Rb3Fe4Ge16 (I4/mmm)

The starting structure is that of Ba3Ir4Ge16 (I4/mmm), with Ir replaced by Fe, and Ba replaced by Rb.

VASP relaxed the atoms and the lattice in PBE, with PBE PAW potentials (Fe_pv, Ge_d, Rb_sv), a 520 eV cutoff, Gaussian smearing of 0.1 eV and 4×4×4 k-points along the computed cell's own vectors. The spins are collinear and spin–orbit coupling is left out, so no moment has an orbital part. An atom's moment is the part within a sphere round it, so the atoms' moments needn't add up to the cell's. In a test, such moments on V to Ni lay typically 0.2 to 0.4 μB from measured ordered moments. In a test, a search of spin orders like the one below ended with antiparallel spins for three in four known antiferromagnets, and with parallel ones for seven in eight ferromagnets.

Computing times, on virtual CPUs of a shared server
Method | k-points | Work | Runs | Total CPU time
PBE (VASP) | 4×4×4 | 1 cell of 23 atoms, relaxed | 5 | 8.4 h
A total includes any relaxation, mostly from another method's geometry, and further runs for band edges, spin states, other properties or references, whose cells and meshes can differ.

The PBE formation energy is against the pure elements, each relaxed by the same method, and has no fitted corrections. In a test on known compounds, such values lay typically 0.05 eV per atom from measured enthalpies, and over 0.18 in one case of ten.

The crystal is tetragonal, I4/mmm (No. 139), with a = 6.501 Å, c = 22.455 Å. These and the sites are of the conventional cell, and the computed one has 23 atoms.

Element | Site | Position | Spin moment in PBE (μB)
Fe | 8g | 0, 1/2, 0.0874 | 0.92
Ge | 16m | 0.2437, 0.2437, 0.1211 | −0.02
Ge | 8j | 0.2111, 1/2, 0 | −0.01
Ge | 4e | 0, 0, 0.1944 | −0.02
Ge | 4e | 0, 0, 0.3125 | 0.02
Rb | 4d | 0, 1/2, 1/4 | 0.00
Rb | 2a | 0, 0, 0 | −0.01

Net spin moment of the 23-atom cell: PBE gives 3.58 μB
Formation energy: PBE gives 0.078 eV/atom
Volume: PBE gives 20.63 Å³ per atom

In PBE the state given has parallel spins, and no gap or one of under 0.1 eV. Its spins started with sizes of 3 μB on Fe. The crystal was first relaxed from a start with parallel spins, and two other patterns of signs were then tried at that geometry. The first state is the one given. The nearest other had antiparallel spins that cancel, and lay 4 meV per atom of Fe above it. So small a difference leaves the true order open. The relaxation kept the symmetry of the atoms and their starting spins. Any distortions of under 0.02 Å were then averaged out.

As the formation energy is positive, the crystal is unstable against its elements in this method.